B2Al4P3Sb3 (P-4m2)

This crystal was built from Ga2Al4P3Sb3 (P-4m2; itself made from AlSb by substitution) by rearranging the Al and Ga atoms into a pattern of space group P-4m2, then replacing Ga by B.

Method
We optimised the atoms and lattice with plane-wave r2SCAN in VASP, keeping the symmetry. We then ran the hybrid HSE06 (VASP) on the result. For comparison we relaxed it with PBEsol (Quantum ESPRESSO).

Computing times, on virtual CPUs of a shared Intel Xeon server
Method | k-points | One run
r2SCAN (VASP) | 7×7×2 | not given
PBEsol (Quantum ESPRESSO) | 7×7×2 | 5.4 min on 6 CPUs
LAK (VASP) | 7×7×2 | not given
mTASK (VASP) | 7×7×2 | not given
N12-SX (VASP) | 4×4×1 | not given
HSE06 (VASP) | 4×4×1 | not given
One run is the wall time to compute the 12-atom cell from scratch, at fixed geometry with those k-points, plus any analysis of its bands, orbitals and charges, which differs between methods. Semilocal runs correct the energies, forces and stresses of HSE06 (VASP) for a coarse k-mesh, and a single run's time leaves them out.

Spin-orbit coupling is left out of the properties listed below, though the crystal holds Sb. The formation energy's elemental references include orthorhombic P. The HSE06 k-mesh is coarse, which can put its gap about 0.1 eV off.

Properties
Property | Method and value
Band gap (eV) | r2SCAN gives 0.00, HSE06 gives 0.35, PBEsol gives 0.00
Formation energy (eV/atom) | r2SCAN gives −0.068, PBEsol gives 0.027
Volume per atom (Å³) | r2SCAN gives 21.25, PBEsol gives 20.92
Harmonic-mean electron mass (m_e) | HSE06 gives 0.239
Harmonic-mean hole mass (m_e) | HSE06 gives 0.31

It has no band gap in r2SCAN.

Stability
At 0 K, the machine-learned potential PET-MAD-S 1.6+D3(BJ) finds no imaginary vibration in a supercell of 48 atoms.

Structure
data_B2Al4P3Sb3
_symmetry_space_group_name_H-M 'P-4m2'
_symmetry_Int_Tables_number 115
_cell_length_a 3.864
_cell_length_b 3.864
_cell_length_c 17.073
_cell_angle_alpha 90
_cell_angle_beta 90
_cell_angle_gamma 90
loop_
_atom_site_label
_atom_site_fract_x
_atom_site_fract_y
_atom_site_fract_z
Al1 0 0.5 0.08
B1 0.5 0 0.2569
Al2 0 0.5 0.3999
P1 0.5 0.5 0.3192
P2 0.5 0.5 0
Sb1 0 0 0.1815
Sb2 0 0 0.5